Computed properties of MnOsSi4 (P4/mmm)

MnOsSi4 was built from MnFeSi4 (P4/mmm) by replacing Fe by Os.

The geometry is from r2SCAN (our DFT code, 500 eV cutoff) under symmetry constraints. Single-point runs followed with RPA@r2SCAN (VASP). Values from the hybrid HSE06 (our DFT code) and PBEsol (our DFT code) follow a separate relaxation.

Computing times, on virtual CPUs of a shared AMD EPYC server
Method | k-points | One run
r2SCAN (our DFT code) | 14×14×4 | 44 s on 1 CPU
r2SCAN (VASP) | 14×14×4 | not given
PBEsol (our DFT code) | 14×14×4 | 28 s on 1 CPU
TASK (VASP) | 14×14×4 | not given
r2SCAN+SOC (VASP) | 14×14×4 | not given
rSCAN (Quantum ESPRESSO) | 14×14×4 | not given
HSE06 (our DFT code) | 11×11×3 | 51 s on 2 CPUs
RPA@r2SCAN (VASP) | n/a | not given
PBEsol+DMFT (w2dynamics) | 16×16×4 | not given
One run is the wall time to compute the 6-atom cell from scratch, at fixed geometry with those k-points, plus any analysis of its bands, orbitals and charges, which differs between methods. The RPA's time for a cell covers about twenty starts of its program, on the primitive cell and several k-meshes, which count as one run. DMFT's k-points and times are for primitive cells, which can have fewer atoms, and one run covers its bands and all the iterations of its loop.

The properties listed below are for a state with no moment on Mn. The formation energy's elemental references include antiferromagnetic fcc Mn. The RPA's numerical error is about 5 meV per atom in a crystal with a clear gap and 15 in one without, or at times three times that, so it doesn't resolve smaller differences. Its formation energies count from magnetic elements whose own energies can be 0.1 to 0.2 eV per atom off. HSE06 tends to make a metal's bands too wide and its moments too large, so a GGA is often nearer to measurement. The density of states is a broadened average over interpolated bands, and can be 20% or more from the value at the Fermi level itself.

Property | r2SCAN | HSE06 | PBEsol | RPA@r2SCAN
Formation energy (eV/atom) | −0.193 | −0.044 | −0.347 | −0.190
Volume per atom (Å³) | 13.73 | 13.54 | 13.65 | n/a
Bulk modulus (GPa) | n/a | 206 | 194 | n/a
Density of states at E_F (states/eV per atom) | 0.37 | 0.23 | 0.41 | n/a
Shear modulus (GPa) | n/a | 145 | 123 | n/a
Debye temperature from elasticity (K) | n/a | 615 | 570 | n/a

It has no band gap in r2SCAN, and the states at the Fermi level are mainly Mn d. It has none in HSE06 either. Dynamical mean-field theory (PBEsol+DMFT in w2dynamics; U = 6 eV and J = 0.76 eV on Mn d) describes the paramagnet at 600 K. Such results depend on U and J. The paramagnet is a Fermi liquid. It has a mass enhancement of 1.3 and no large unscreened d moment.

At 0 K, r2SCAN finds no imaginary vibration at the zone centre.

The crystal is tetragonal, P4/mmm (No. 123), with a = 2.836 Å, c = 10.243 Å. Its sites are Si 2h (1/2, 1/2, 0.1268), 2h (1/2, 1/2, 0.3550); Mn 1a (0, 0, 0); Os 1b (0, 0, 1/2).